Relaxed structures: SrPd2Al

One point defect at a time was put into SrPd2Al: Al vacancy; Pd-on-Al antisite. The perfect cell has 32 atoms. Its lattice was held, and the atoms relaxed.

SrPd2Al (P63/mmc), relaxed in PBEsol (VASP):
{"group": "P6_3/mmc", "cell": {"a": 4.33, "c": 10.523}, "sites": [["Al", "2a", 0, 0, 0], ["Pd", "4f", "1/3", "2/3", 0.5534], ["Sr", "2c", "1/3", "2/3", 0.25]]}

A neutral Al vacancy in SrPd2Al (P63/mmc), 32-atom cell, relaxed in r2SCAN (VASP):
{"group": "P-3m1", "cell": {"a": 8.693, "c": 10.788}, "sites": [["Al", "1b", 0, 0, 0.5], ["Al", "3e", 0, 0.5, 0], ["Al", "3f", 0, 0.5, 0.5], ["Pd", "2d", "1/3", "2/3", 0.0484], ["Pd", "2d", "1/3", "2/3", 0.4477], ["Pd", "6i", 0.1647, 0.3294, 0.9502], ["Pd", "6i", 0.1667, 0.3334, 0.5522], ["Sr", "2d", "1/3", "2/3", 0.7547], ["Sr", "6i", 0.1661, 0.3321, 0.2473]]}

A neutral Al vacancy in SrPd2Al (P63/mmc), 32-atom cell, relaxed in PBEsol (VASP):
{"group": "P-3m1", "cell": {"a": 8.66, "c": 10.523}, "sites": [["Al", "1b", 0, 0, 0.5], ["Al", "3e", 0, 0.5, 0], ["Al", "3f", 0, 0.5, 0.5], ["Pd", "2d", "1/3", "2/3", 0.0504], ["Pd", "2d", "1/3", "2/3", 0.4458], ["Pd", "6i", 0.1647, 0.3294, 0.9491], ["Pd", "6i", 0.1668, 0.3335, 0.5531], ["Sr", "2d", "1/3", "2/3", 0.7541], ["Sr", "6i", 0.1655, 0.331, 0.2475]]}

A neutral Pd-on-Al antisite in SrPd2Al (P63/mmc), 32-atom cell, relaxed in r2SCAN (VASP):
{"group": "P-3m1", "cell": {"a": 8.693, "c": 10.788}, "sites": [["Al", "1b", 0, 0, 0.5], ["Al", "3e", 0, 0.5, 0], ["Al", "3f", 0, 0.5, 0.5], ["Pd", "1a", 0, 0, 0], ["Pd", "2d", "1/3", "2/3", 0.0591], ["Pd", "2d", "1/3", "2/3", 0.4455], ["Pd", "6i", 0.167, 0.334, 0.5509], ["Pd", "6i", 0.1715, 0.3431, 0.951], ["Sr", "2d", "1/3", "2/3", 0.7514], ["Sr", "6i", 0.1632, 0.3264, 0.2473]]}

A neutral Pd-on-Al antisite in SrPd2Al (P63/mmc), 32-atom cell, relaxed in PBEsol (VASP):
{"group": "P-3m1", "cell": {"a": 8.66, "c": 10.523}, "sites": [["Al", "1b", 0, 0, 0.5], ["Al", "3e", 0, 0.5, 0], ["Al", "3f", 0, 0.5, 0.5], ["Pd", "1a", 0, 0, 0], ["Pd", "2d", "1/3", "2/3", 0.0613], ["Pd", "2d", "1/3", "2/3", 0.4424], ["Pd", "6i", 0.1671, 0.3343, 0.5518], ["Pd", "6i", 0.1714, 0.3428, 0.95], ["Sr", "2d", "1/3", "2/3", 0.7508], ["Sr", "6i", 0.1623, 0.3247, 0.2475]]}
